Relaxed structures: SrCu2O2

In SrCu2O2, a fraction x of the Sr atoms was replaced by Ba. Every composition used one cell of 10 atoms with 2 of these sites, and the atoms and the lattice relaxed.

BaCu2O2 (I41/amd), relaxed in PBEsol (VASP):
{"group": "I4_1/amd", "origin": 2, "cell": {"a": 5.695, "c": 10.054}, "sites": [["Ba", "4b", 0, 0.25, 0.375], ["Cu", "8c", 0, 0, 0], ["O", "8e", 0, 0.25, 0.1135]]}
